Crystal record: Sr2Cu2CdGe3 (Amm2)

This crystal was modelled from SrPdSi2 (Cmcm) by replacing Pd by Cu, then replacing 75% of the Si by Ge in an ordered pattern, then replacing Si by Cd.

Our DFT code relaxed the cell in r2SCAN, with our DFT code's soft PAW datasets, plane waves to 500 eV, Gaussian smearing of 0.1 eV. That geometry also served for the hybrid HSE06 (our DFT code). A copy was also relaxed with PBEsol (our DFT code) and the machine-learned potential PET-OMAD-S.

Computing times, on virtual CPUs of a shared AMD EPYC server
Method | k-points | One run
r2SCAN (our DFT code) | 8×9×4 | 3.1 min on 1 CPU
r2SCAN (VASP) | 8×9×4 | not given
PBEsol (our DFT code) | 8×9×4 | 1.8 min on 1 CPU
OFR2 (VASP) | 8×9×4 | not given
HISS (our DFT code) | 7×7×3 | 2 min on 4 CPUs
HSE06 (our DFT code) | 7×7×3 | 1.7 min on 4 CPUs
PET-OMAD-S | n/a | under 1 s on 1 CPU
One run is the wall time to compute the 8-atom cell from scratch, at fixed geometry with those k-points, plus any analysis of its bands, orbitals and charges, which differs between methods.

HSE06 tends to make a metal's bands too wide and its moments too large, so a GGA is often nearer to measurement. The density of states is a broadened average over interpolated bands, and can be 20% or more from the value at the Fermi level itself.

Property | r2SCAN | HSE06 | PBEsol | PET-OMAD-S
Formation energy (eV/atom) | −0.359 | n/a | −0.363 | −0.365
Volume per atom (Å³) | 21.76 | n/a | 21.15 | 21.18
Bulk modulus (GPa) | n/a | n/a | 62 | 58
Density of states at E_F (states/eV per atom) | 0.46 | 0.36 | 0.50 | n/a
Highest phonon at Γ (cm⁻¹) | n/a | n/a | 205 | 203

It has no band gap in r2SCAN. It has none in HISS or HSE06 either.

At 0 K, PBEsol finds no imaginary vibration at the zone centre.

The crystal is orthorhombic (Amm2). Its primitive cell in JSON:
{"lattice_angstrom": [[4.3283, 0.0, 0.0], [0.0, 0.0, 4.4484], [-2.1643, -9.0411, 0.0]], "species": ["Cd", "Ge", "Ge", "Ge", "Sr", "Sr", "Cu", "Cu"], "fractional": [[0.5367, 0.25, 0.0734], [0.4569, 0.75, 0.9137], [0.2511, 0.25, 0.5022], [0.7496, 0.75, 0.4992], [0.8869, 0.25, 0.7738], [0.113, 0.75, 0.226], [0.6847, 0.25, 0.3694], [0.3211, 0.75, 0.6423]]}